Relaxed structures: IrCo5Ni

Films of IrCo5Ni with (100) faces were cut to different thicknesses. Each has the bulk's composition, and bare surfaces. The in-plane lattice was held at the bulk's, and all atoms relaxed.

The (100) surface of IrCo5Ni (I4mm), 3.8 Å film, spin-polarized, relaxed in PBEsol:
21
Lattice="24.1189 0 0 0 2.5312 0 0 0 15.5311" pbc="T T F"
Ir 8.668 1.266 6.525
Co 1.73 1.266 6.643
Co 5.107 1.266 6.649
Co 12.142 1.266 6.634
Co 15.502 1.266 6.629
Ni 18.79 1.266 6.585
Co 22.481 1.266 6.637
Co 0.039 0 7.766
Co 3.424 0 7.766
Ni 6.823 0 7.766
Co 10.474 0 7.766
Co 13.821 0 7.766
Co 17.146 0 7.766
Ir 20.619 0 7.766
Co 1.73 1.266 8.888
Co 5.107 1.266 8.882
Co 12.142 1.266 8.897
Co 15.502 1.266 8.902
Ni 18.79 1.266 8.947
Co 22.481 1.266 8.894
Ir 8.668 1.266 9.006

The (100) surface of IrCo5Ni (I4mm), 3.8 Å film, spin-polarized, relaxed in r2SCAN:
21
Lattice="24.2664 0 0 0 2.565 0 0 0 15.5311" pbc="T T F"
Ir 8.705 1.282 6.505
Co 12.204 1.282 6.644
Co 15.594 1.282 6.64
Ni 18.896 1.282 6.586
Co 22.626 1.282 6.647
Co 1.759 1.282 6.656
Co 5.159 1.282 6.651
Co 0.05 0 7.766
Co 3.475 0 7.766
Ni 6.878 0 7.766
Co 10.501 0 7.766
Co 13.893 0 7.766
Co 17.246 0 7.766
Ir 20.736 0 7.766
Co 1.759 1.282 8.875
Co 5.159 1.282 8.88
Co 12.204 1.282 8.887
Co 15.594 1.282 8.891
Ni 18.896 1.282 8.945
Co 22.626 1.282 8.884
Ir 8.705 1.282 9.026

The (100) surface of IrCo5Ni (I4mm), 5.1 Å film, spin-polarized, relaxed in PBEsol (doubtful: the cells may differ in a second way, such as a distortion that only some of them made, so their differences needn't come from the stated change):
28
Lattice="24.1189 0 0 0 2.5312 0 0 0 16.7967" pbc="T T F"
Co 4.788 1.266 5.892
Ir 8.863 1.266 6.191
Co 12.774 1.266 6.39
Ni 6.694 0 6.566
Co 1.413 1.266 6.687
Co 10.834 0 6.919
Ni 18.407 1.266 6.956
Co 15.984 1.266 7.131
Co 3.345 0 7.261
Co 22.136 1.266 7.671
Co 14.104 0 7.856
Co 0.019 0 8.137
Ir 20.096 0 8.248
Co 5.259 1.266 8.151
Ir 8.036 1.266 8.549
Co 17.318 0 8.646
Co 12.078 1.266 8.66
Co 2.045 1.266 8.941
Co 10.077 0 9.125
Co 15.404 1.266 9.536
Co 3.924 0 9.665
Ni 6.347 0 9.841
Co 22.893 1.266 9.878
Co 13.473 0 10.11
Ni 18.753 1.266 10.23
Co 0.714 0 10.407
Ir 20.923 0 10.605
Co 16.847 0 10.905

The (100) surface of IrCo5Ni (I4mm), 6.3 Å film, spin-polarized, relaxed in PBEsol:
35
Lattice="24.1189 0 0 0 2.5312 0 0 0 18.0623" pbc="T T F"
Ir 8.851 1.266 6.478
Co 12.03 1.266 6.568
Co 15.545 1.266 6.585
Co 1.762 1.266 6.694
Co 5.07 1.266 6.698
Ni 18.646 1.266 6.653
Co 22.506 1.266 6.673
Co 13.778 0 7.47
Ni 6.905 0 7.569
Ir 20.595 0 7.62
Co 0.057 0 7.774
Co 3.453 0 7.807
Co 10.553 0 7.842
Co 17.007 0 7.856
Co 1.738 1.266 9.031
Co 5.306 1.266 9.031
Ir 8.642 1.266 9.031
Co 12.376 1.266 9.031
Co 15.2 1.266 9.031
Ni 18.792 1.266 9.031
Co 22.395 1.266 9.031
Co 10.553 0 10.22
Co 17.007 0 10.206
Co 0.057 0 10.289
Co 3.453 0 10.255
Ir 20.595 0 10.442
Ni 6.905 0 10.493
Co 13.778 0 10.592
Co 1.762 1.266 11.368
Co 5.07 1.266 11.365
Ni 18.646 1.266 11.41
Co 22.506 1.266 11.39
Co 12.03 1.266 11.494
Co 15.545 1.266 11.477
Ir 8.851 1.266 11.584

The (100) surface of IrCo5Ni (I4mm), 6.3 Å film, spin-polarized, relaxed in r2SCAN:
35
Lattice="24.2664 0 0 0 2.565 0 0 0 18.0623" pbc="T T F"
Co 12.072 1.282 6.321
Ir 9.135 1.282 6.466
Co 15.535 1.282 6.465
Co 5.289 1.282 6.741
Ni 18.602 1.282 6.654
Co 22.502 1.282 6.71
Co 1.763 1.282 6.759
Co 13.785 0 7.386
Ni 7.16 0 7.569
Ir 20.549 0 7.627
Co 3.565 0 7.806
Co 10.837 0 7.839
Co 16.932 0 7.834
Co 24.247 0 7.792
Co 1.788 1.282 9.031
Co 5.448 1.282 9.031
Ir 8.891 1.282 9.031
Co 12.558 1.282 9.031
Co 15.155 1.282 9.031
Ni 18.71 1.282 9.031
Co 22.431 1.282 9.031
Co 10.837 0 10.224
Co 16.932 0 10.228
Co 3.565 0 10.256
Co 24.247 0 10.27
Ir 20.549 0 10.435
Ni 7.16 0 10.493
Co 13.785 0 10.676
Co 1.763 1.282 11.303
Co 5.289 1.282 11.321
Ni 18.602 1.282 11.408
Co 22.502 1.282 11.353
Ir 9.135 1.282 11.596
Co 15.535 1.282 11.598
Co 12.072 1.282 11.742
